Relaxed structures: GaAlN2O8

Biaxial strain was applied to GaAlN2O8 in the (001) plane. Positive strain is tensile. Indices refer to the conventional cell of the ordered crystal (C2). The atoms and the rest of the lattice relaxed, so that the only stress is the imposed one.

GaAlN2O8 (C2), -1.6% biaxial strain in the (001) plane, relaxed in PBE (VASP):
{"group": "C2", "cell": {"a": 6.134, "b": 6.353, "c": 6.699, "beta": 90.52}, "sites": [["Al", "2b", 0, 0.1967, 0.5], ["Ga", "2a", 0, 0.7912, 0], ["N", "4c", 0.175, 0.5001, 0.7458], ["O", "4c", 0.0452, 0.6794, 0.7452], ["O", "4c", 0.048, 0.322, 0.735], ["O", "4c", 0.1962, 0.0009, 0.4224], ["O", "4c", 0.2103, 0.0036, 0.0742]]}

GaAlN2O8 (C2), -0.8% biaxial strain in the (001) plane, relaxed in PBE (VASP):
{"group": "C2", "cell": {"a": 6.184, "b": 6.404, "c": 6.66, "beta": 90.54}, "sites": [["Al", "2b", 0, 0.1966, 0.5], ["Ga", "2a", 0, 0.7916, 0], ["N", "4c", 0.1772, 0.5001, 0.746], ["O", "4c", 0.0481, 0.6781, 0.7454], ["O", "4c", 0.0509, 0.3234, 0.7345], ["O", "4c", 0.1941, 0.0019, 0.4222], ["O", "4c", 0.209, 0.0024, 0.0731]]}

GaAlN2O8 (C2), +0.8% biaxial strain in the (001) plane, relaxed in PBE (VASP):
{"group": "C2", "cell": {"a": 6.283, "b": 6.508, "c": 6.582, "beta": 90.58}, "sites": [["Al", "2b", 0, 0.197, 0.5], ["Ga", "2a", 0, 0.7921, 0], ["N", "4c", 0.1816, 0.5, 0.7465], ["O", "4c", 0.0538, 0.6754, 0.7458], ["O", "4c", 0.0568, 0.3261, 0.7334], ["O", "4c", 0.1901, 0.004, 0.4222], ["O", "4c", 0.2065, 0, 0.0709]]}

GaAlN2O8 (C2), +1.6% biaxial strain in the (001) plane, relaxed in PBE (VASP):
{"group": "C2", "cell": {"a": 6.333, "b": 6.559, "c": 6.543, "beta": 90.59}, "sites": [["Al", "2b", 0, 0.1973, 0.5], ["Ga", "2a", 0, 0.7923, 0], ["N", "4c", 0.1837, 0.4999, 0.7467], ["O", "4c", 0.0566, 0.6741, 0.746], ["O", "4c", 0.0597, 0.3273, 0.7329], ["O", "4c", 0.1882, 0.005, 0.4222], ["O", "4c", 0.2053, 0.9988, 0.0697]]}

GaAlN2O8 (C2), +1.6% biaxial strain in the (001) plane, other dimensions held, relaxed in PBE (VASP):
{"group": "C2", "cell": {"a": 6.333, "b": 6.559, "c": 6.621, "beta": 90.57}, "sites": [["Al", "2b", 0, 0.1987, 0.5], ["Ga", "2a", 0, 0.7904, 0], ["N", "4c", 0.1849, 0.4999, 0.7465], ["O", "4c", 0.0576, 0.6742, 0.7479], ["O", "4c", 0.0607, 0.3275, 0.731], ["O", "4c", 0.1875, 0.0066, 0.4208], ["O", "4c", 0.2043, 0.9972, 0.0719]]}
